Computed properties of VW5Mo6 (Immm)

The starting structure is a calculated one from the Alexandria database (agm006110838).

Structure relaxed by r2SCAN in our DFT code. Also run on that structure: the hybrid HSE06 (our DFT code). Relaxed separately: PBEsol (our DFT code) and the machine-learned potential PET-OMAD-S.

Computing times, on virtual CPUs of a shared AMD EPYC server
Method | k-points | One run
r2SCAN (our DFT code) | 7×7×7 | 2.5 min on 1 CPU
r2SCAN (VASP) | 7×7×7 | not given
PBEsol (our DFT code) | 7×7×7 | 69 s on 1 CPU
r2SCAN+SOC (our DFT code) | 7×7×7 | 77 s on 4 CPUs
HSE06 (our DFT code) | 7×7×7 | 70 s on 12 CPUs
HISS (our DFT code) | 7×7×7 | 60 s on 12 CPUs
PET-OMAD-S | n/a | under 1 s on 1 CPU
One run is the wall time to compute the 12-atom cell from scratch, at fixed geometry with those k-points, plus any analysis of its bands, orbitals and charges, which differs between methods.

HSE06 tends to make a metal's bands too wide and its moments too large, so a GGA is often nearer to measurement. The density of states is a broadened average over interpolated bands, and can be 20% or more from the value at the Fermi level itself.

Property | r2SCAN | HSE06 | PBEsol | PET-OMAD-S
Formation energy (eV/atom) | −0.050 | n/a | −0.051 | −0.040
Volume per atom (Å³) | 15.56 | n/a | 15.29 | 15.29
Bulk modulus (GPa) | n/a | n/a | 293 | 269
Density of states within 0.4 eV of E_F (states/eV per atom) | 0.47 | 0.37 | 0.52 | n/a
Shear modulus (GPa) | n/a | n/a | 137 | 104
Debye temperature from elasticity (K) | n/a | n/a | 419 | 367
Highest phonon at Γ (cm⁻¹) | n/a | n/a | 265 | 256

It has no band gap in r2SCAN, and the states at the Fermi level are mainly Mo d and W d. It has none in HSE06 or HISS either.

At 0 K, PBEsol finds no imaginary vibration at the zone centre.

The crystal is orthorhombic (Immm). Its primitive cell in fractional coordinates:
a, b, c = 4.445, 6.289, 7.709 Å; α, β, γ = 114.07°, 106.75°, 90°
V 0 0 0
Mo 0.5 0.2476 0
Mo 0.5 0.7524 0
Mo 0.1659 0.917 0.3318
Mo 0.8341 0.083 0.6682
Mo 0.1659 0.4147 0.3318
Mo 0.8341 0.5853 0.6682
W 0 0.5 0
W 0.3337 0.3337 0.6674
W 0.6663 0.6663 0.3326
W 0.6661 0.1661 0.3322
W 0.3339 0.8339 0.6678